Relaxed structures: IrRhCu6

In IrRhCu6, every Cu atom was replaced by Al, Ag or Pt. Each began in the structure of IrRhCu6, and the atoms and the lattice relaxed within its symmetry.

IrRhAl6 (P-6m2), relaxed in PBEsol:
{"group": "P-6m2", "cell": {"a": 5.396, "c": 4.518}, "sites": [["Al", "3j", 0.3267, 0.1634, 0], ["Al", "3k", 0.0053, 0.5026, 0.5], ["Ir", "1c", "1/3", "2/3", 0], ["Rh", "1b", 0, 0, 0.5]]}

IrRhAg6 (P-6m2), relaxed in PBEsol:
{"group": "P-6m2", "cell": {"a": 5.645, "c": 4.608}, "sites": [["Ag", "3j", 0.3305, 0.1653, 0], ["Ag", "3k", 0.0039, 0.5019, 0.5], ["Ir", "1c", "1/3", "2/3", 0], ["Rh", "1b", 0, 0, 0.5]]}

IrRhPt6 (P-6m2), relaxed in PBEsol:
{"group": "P-6m2", "cell": {"a": 5.448, "c": 4.607}, "sites": [["Ir", "1c", "1/3", "2/3", 0], ["Pt", "3j", 0.3315, 0.1658, 0], ["Pt", "3k", 0.0033, 0.5017, 0.5], ["Rh", "1b", 0, 0, 0.5]]}

IrRhAl6 (P-6m2), held on the lattice of IrRhCu6, relaxed in r2SCAN:
{"group": "P-6m2", "cell": {"a": 5.183, "c": 4.194}, "sites": [["Al", "3j", 0.3294, 0.1647, 0], ["Al", "3k", 0.002, 0.501, 0.5], ["Ir", "1c", "1/3", "2/3", 0], ["Rh", "1b", 0, 0, 0.5]]}

IrRhAl6 (P-6m2), held on the lattice of IrRhCu6, relaxed in PBEsol:
{"group": "P-6m2", "cell": {"a": 5.162, "c": 4.177}, "sites": [["Al", "3j", 0.3293, 0.1646, 0], ["Al", "3k", 0.0019, 0.501, 0.5], ["Ir", "1c", "1/3", "2/3", 0], ["Rh", "1b", 0, 0, 0.5]]}
